Computed properties of Ni2CuIn3 (P-3m1)

This crystal was built from Pd2CuAl3 (P-3m1) by replacing Pd by Ni, then replacing Al by In.

How was it computed?
Our DFT code relaxed the cell in r2SCAN, with our DFT code's soft PAW datasets, plane waves to 500 eV, Gaussian smearing of 0.1 eV. A copy was also relaxed with the hybrid HSE06 (our DFT code), PBEsol (our DFT code) and the machine-learned potential PET-OMat-S.

Computing times, on virtual CPUs of a shared AMD EPYC server
Method | k-points | One run
r2SCAN (our DFT code) | 11×11×8 | 79 s on 1 CPU
r2SCAN (VASP) | 11×11×8 | not given
PBEsol (our DFT code) | 11×11×8 | 50 s on 1 CPU
SCAN (VASP) | 11×11×8 | not given
mBEEF (VASP) | 11×11×8 | not given
HSE12s (our DFT code) | 9×9×7 | 1.8 min on 8 CPUs
HSE06 (our DFT code) | 9×9×7 | 48 s on 8 CPUs
PET-OMat-S | n/a | under 1 s on 1 CPU
PBEsol+DMFT (w2dynamics) | 12×12×8 | not given
One run is the wall time to compute the 6-atom cell from scratch, at fixed geometry with those k-points, plus any analysis of its bands, orbitals and charges, which differs between methods. DMFT's k-points and times are for primitive cells, which can have fewer atoms, and one run covers its bands and all the iterations of its loop.

The properties listed below are for a state with no moment on Ni. HSE06 tends to make a metal's bands too wide and its moments too large, so a GGA is often nearer to measurement. The density of states is a broadened average over interpolated bands, and can be 20% or more from the value at the Fermi level itself.

Where are the atoms?
The crystal is trigonal (P-3m1). Its primitive cell in POSCAR format:
Ni2CuIn3
1.0
4.4457 0 0
-2.2228 3.8501 0
0 0 5.4431
In Cu Ni
3 1 2
Direct
0 0 0.5
0.3333 0.6667 0.8277
0.6667 0.3333 0.1723
0 0 0
0.3333 0.6667 0.3316
0.6667 0.3333 0.6684

What does the calculation predict?
Property | Method and value
Formation energy (eV/atom) | r2SCAN gives −0.050, HSE06 gives −0.139, PBEsol gives −0.056, PET-OMat-S gives −0.021
Volume per atom (Å³) | r2SCAN gives 15.53, HSE06 gives 15.63, PBEsol gives 15.31, PET-OMat-S gives 16.00
Bulk modulus (GPa) | HSE06 gives 118, PBEsol gives 126, PET-OMat-S gives 102
Density of states at E_F (states/eV per atom) | r2SCAN gives 0.30, HSE06 gives 0.23, PBEsol gives 0.32
Shear modulus (GPa) | HSE06 gives 43, PBEsol gives 39, PET-OMat-S gives 28
Debye temperature from elasticity (K) | HSE06 gives 286, PBEsol gives 272, PET-OMat-S gives 235

It has no band gap in r2SCAN. It has none in HSE12s or HSE06 either. Dynamical mean-field theory (PBEsol+DMFT in w2dynamics; U = 8.5 eV and J = 0.93 eV on Ni d) describes the paramagnet at 600 K. Such results depend on U and J. The paramagnet is a Fermi liquid. It has a mass enhancement of 1.2 and no large unscreened d moment.

What is known of its stability?
At 0 K, r2SCAN finds no imaginary vibration at the zone centre.